Computed properties of InFeNAs (P3m1)

This crystal was built from InGaNP (P3m1; itself made from InN by substitution) by replacing P by As, then replacing Ga by Fe.

Method
Structure relaxed by r2SCAN in our DFT code. Relaxed separately: PBEsol (our DFT code) and LDA (VASP).

Computing times, on virtual CPUs of a shared Intel Xeon (Granite Rapids) server
Method | k-points | One run
r2SCAN (our DFT code) | 12×12×6 | 91 s on 1 CPU
r2SCAN (VASP) | 12×12×6 | not given
PBEsol (our DFT code) | 12×12×6 | 59 s on 1 CPU
LDA (VASP) | 12×12×6 | not given
r2SCAN+rVV10 (VASP) | 12×12×6 | not given
One run is the wall time to compute the 4-atom cell from scratch, at fixed geometry with those k-points, plus any analysis of its bands, orbitals and charges, which differs between methods.

The cell's proportions changed by 48% as it relaxed. A machine-learned potential finds that this structure, once disturbed, distorts and gains at least 52 meV per atom. The properties listed below are for a state with no moment on Fe. The Fermi velocity is from interpolated bands, which at times puts it 10 to 20% too low. The density of states is a broadened average over interpolated bands, and can be 20% or more from the value at the Fermi level itself.

Structure
The crystal is trigonal (P3m1). Its primitive cell in extended XYZ format, in Å:
4
Lattice="2.9878 0 0 -1.4939 2.5875 0 0 0 8.2823" pbc="T T T"
N 1.494 0.863 3.41
As 0 0 6.246
Fe 0 0 3.932
In 1.494 0.863 0.99

Properties
Formation energy (eV/atom): r2SCAN gives 0.219, PBEsol gives 0.058, LDA gives −0.074
Volume per atom (Å³): r2SCAN gives 16.01, PBEsol gives 15.51, LDA gives 15.19
Density of states at E_F (states/eV per atom): r2SCAN gives 0.48, PBEsol gives 0.48, LDA gives 0.48
Highest phonon at Γ (cm⁻¹): r2SCAN gives 617, PBEsol gives 642
Mean Fermi velocity (10⁵ m/s): r2SCAN gives 5.8, PBEsol gives 5.6, LDA gives 5.6

It has no band gap in r2SCAN. The machine-learned potential MACE-MPA-0 has no result, as its cell changes shape by over a third as it relaxes.

Stability
At 0 K, r2SCAN finds no imaginary vibration at the zone centre, though PBEsol finds it unstable against strain. In r2SCAN it is unstable against its elements.